Relaxed structures: ZnGeAs2

In ZnGeAs2, one Ge atom in 8 was replaced by B or Fe. All runs used one cell of 32 atoms, in which the atoms and the lattice relaxed.

B substituting for Ge in ZnGeAs2 (I-42d), 1 in 8, relaxed in r2SCAN:
{"group": "I-4", "cell": {"a": 7.924, "c": 22.225}, "sites": [["As", "8g", 0.0002, 0.2519, 0.0626], ["As", "8g", 0.0005, 0.2236, 0.554], ["As", "8g", 0.0012, 0.2551, 0.8161], ["As", "8g", 0.0015, 0.7531, 0.3118], ["B", "2b", 0, 0, 0.5], ["Ge", "2a", 0, 0, 0], ["Ge", "2c", 0, 0.5, 0.25], ["Ge", "2d", 0, 0.5, 0.75], ["Ge", "8g", 0.2415, 0.7562, 0.622], ["Zn", "4e", 0, 0, 0.2458], ["Zn", "4f", 0, 0.5, 0.5025], ["Zn", "8g", 0.2407, 0.2468, 0.6219]]}

B substituting for Ge in ZnGeAs2 (I-42d), 1 in 8, relaxed in PBEsol:
{"group": "I-4", "cell": {"a": 7.896, "c": 22.179}, "sites": [["As", "8g", 0.0001, 0.2543, 0.8164], ["As", "8g", 0.0013, 0.2233, 0.5534], ["As", "8g", 0.0016, 0.2533, 0.0627], ["As", "8g", 0.0027, 0.7547, 0.3117], ["B", "2b", 0, 0, 0.5], ["Ge", "2a", 0, 0, 0], ["Ge", "2c", 0, 0.5, 0.25], ["Ge", "2d", 0, 0.5, 0.75], ["Ge", "8g", 0.2411, 0.7565, 0.6218], ["Zn", "4e", 0, 0, 0.2453], ["Zn", "4f", 0, 0.5, 0.5027], ["Zn", "8g", 0.2398, 0.2466, 0.6217]]}

Fe substituting for Ge in ZnGeAs2 (I-42d), 1 in 8, spin-polarized, relaxed in r2SCAN:
{"group": "I-4", "cell": {"a": 7.997, "c": 22.439}, "sites": [["As", "8g", 0, 0.2502, 0.0621], ["As", "8g", 0.0002, 0.7516, 0.8117], ["As", "8g", 0.0003, 0.2514, 0.3133], ["As", "8g", 0.0024, 0.756, 0.5622], ["Fe", "2b", 0, 0, 0.5], ["Ge", "2a", 0, 0, 0], ["Ge", "2c", 0, 0.5, 0.25], ["Ge", "2d", 0, 0.5, 0.75], ["Ge", "8g", 0.248, 0.2506, 0.8752], ["Zn", "4e", 0, 0, 0.2517], ["Zn", "4f", 0, 0.5, 0.5015], ["Zn", "8g", 0.2476, 0.7482, 0.8755]]}

Fe substituting for Ge in ZnGeAs2 (I-42d), 1 in 8, spin-polarized, relaxed in PBEsol (doubtful):
{"group": "I-4", "cell": {"a": 7.993, "c": 22.091}, "sites": [["As", "8g", 0.0001, 0.2353, 0.5574], ["As", "8g", 0.0001, 0.2485, 0.313], ["As", "8g", 0.0013, 0.2516, 0.0621], ["As", "8g", 0.0017, 0.7501, 0.8133], ["Fe", "2b", 0, 0, 0.5], ["Ge", "2a", 0, 0, 0], ["Ge", "2c", 0, 0.5, 0.25], ["Ge", "2d", 0, 0.5, 0.75], ["Ge", "8g", 0.2461, 0.7495, 0.6232], ["Zn", "4e", 0, 0, 0.2496], ["Zn", "4f", 0, 0.5, 0.5017], ["Zn", "8g", 0.246, 0.2495, 0.6237]]}
